Relaxed structures: Ag3Cu3Sn2

The amount of In in Ag3Cu3Sn2 was varied, by putting it in place of one Sn atom (site 2 of 2) in cells of 32 and 16 atoms. In each cell the atoms and the lattice relaxed.

Ag3Cu3Sn2 (Pmm2), relaxed in PBEsol (VASP):
{"group": "Pmm2", "cell": {"a": 4.514, "b": 5.76, "c": 4.962}, "sites": [["Ag", "1c", 0.5, 0, 0.3161], ["Ag", "2h", 0.5, 0.2561, 0.8397], ["Cu", "1b", 0, 0.5, 0.67], ["Cu", "2g", 0, 0.2691, 0.1621], ["Sn", "1a", 0, 0, 0.6725], ["Sn", "1d", 0.5, 0.5, 0.3378]]}

In substituting for Sn (site 2 of 2) in Ag3Cu3Sn2 (Pmm2), 12.5% In, relaxed in PBEsol (VASP):
{"group": "Imm2", "cell": {"a": 8.969, "b": 11.61, "c": 9.893}, "sites": [["Ag", "4c", 0.2451, 0, 0.3437], ["Ag", "4c", 0.2455, 0, 0.8416], ["Ag", "8e", 0.2491, 0.3721, 0.58], ["Ag", "8e", 0.2494, 0.1282, 0.5805], ["Cu", "4d", 0, 0.1355, 0.9179], ["Cu", "4d", 0, 0.1408, 0.4201], ["Cu", "4d", 0, 0.2498, 0.6641], ["Cu", "4d", 0, 0.2502, 0.1621], ["Cu", "4d", 0, 0.3673, 0.9195], ["Cu", "4d", 0, 0.3711, 0.4187], ["In", "2a", 0, 0, 0.6616], ["Sn", "2a", 0, 0, 0.1621], ["Sn", "2b", 0, 0.5, 0.1662], ["Sn", "2b", 0, 0.5, 0.6701], ["Sn", "8e", 0.25, 0.2495, 0.8305]]}

In substituting for Sn (site 2 of 2) in Ag3Cu3Sn2 (Pmm2), 25% In, relaxed in PBEsol (VASP):
{"group": "Fmm2", "cell": {"a": 8.959, "b": 11.53, "c": 9.945}, "sites": [["Ag", "8d", 0.2471, 0, 0.8422], ["Ag", "16e", 0.2482, 0.1281, 0.5799], ["Cu", "8c", 0, 0.1326, 0.4181], ["Cu", "8c", 0, 0.1375, 0.9201], ["Cu", "8c", 0, 0.2498, 0.1655], ["In", "4a", 0, 0, 0.6649], ["Sn", "4a", 0, 0, 0.1641], ["Sn", "8b", 0.25, 0.25, 0.3297]]}
